Magnetic moments of LaCrZn4 (P-62m)

The starting structure is that of Mg4LaCu (P-62m), with Cu replaced by Cr, and Mg replaced by Zn.

Method
VASP relaxed the atoms and the lattice in PBE, with PBE PAW potentials (Cr_pv, Zn, La), a 520 eV cutoff, Gaussian smearing of 0.1 eV and 3×3×6 k-points along the computed cell's own vectors. The spins are collinear and spin–orbit coupling is left out, so no moment has an orbital part. An atom's moment is the part within a sphere round it, so the atoms' moments needn't add up to the cell's. In a test, such moments on V to Ni lay typically 0.2 to 0.4 μB from measured ordered moments. In a test, a search of spin orders like the one below ended with antiparallel spins for three in four known antiferromagnets, and with parallel ones for seven in eight ferromagnets.

Computing times, on virtual CPUs of a shared server
Method | k-points | Work | Runs | Total CPU time
PBE (VASP) | 3×3×6 | 1 cell of 18 atoms, relaxed | 4 | 2.2 h
A total includes any relaxation, mostly from another method's geometry, and further runs for band edges, spin states, other properties or references, whose cells and meshes can differ.

A machine-learned potential finds that the relaxed structure, once disturbed, distorts and gains about 106 meV per atom or more. The PBE formation energy is against the pure elements, each relaxed by the same method, and has no fitted corrections. In a test on known compounds, such values lay typically 0.05 eV per atom from measured enthalpies, and over 0.18 in one case of ten. It doesn't show whether the crystal is stable against other compounds.

Structure
The crystal is hexagonal (P-62m). Its 18-atom cell in fractional coordinates:
a, b, c = 9.59, 9.59, 4.308 Å; α, β, γ = 90°, 90°, 120°
Cr 0 0 0
Cr 0.6667 0.3333 0
Cr 0.3333 0.6667 0
Zn 0.5286 0.8247 0.5
Zn 0.2961 0.4714 0.5
Zn 0.4714 0.2961 0.5
Zn 0.7039 0.1753 0.5
Zn 0.8396 0.8396 0.5
Zn 0 0.1604 0.5
Zn 0.1604 0 0.5
Zn 0.1753 0.7039 0.5
Zn 0 0.7219 0
Zn 0.8247 0.5286 0.5
Zn 0.2781 0.2781 0
Zn 0.7219 0 0
La 0 0.3904 0
La 0.3904 0 0
La 0.6096 0.6096 0

Spin moments in μB, in the same order of atoms:
PBE: 3.38 3.38 3.38 −0.01 −0.01 −0.01 −0.01 0.01 0.01 0.01 −0.01 −0.02 −0.01 −0.02 −0.02 0.03 0.03 0.03

Results
Net spin moment of the 18-atom cell: PBE gives 10.74 μB
Formation energy: PBE gives −0.033 eV/atom
Volume: PBE gives 19.06 Å³ per atom

In PBE the state given has parallel spins, and no gap or one of under 0.1 eV. Its spins started with sizes of 3 μB on Cr. The crystal was first relaxed from a start with parallel spins, and one other pattern of signs was then tried at that geometry. The first state is the one given. The other had antiparallel spins that don't cancel, with a net moment of 3.52 μB for this cell, and lay within 1 meV per atom of Cr of it, above or below. So small a difference leaves the true order open. The relaxation kept the symmetry of the atoms and their starting spins. Any distortions of under 0.02 Å were then averaged out.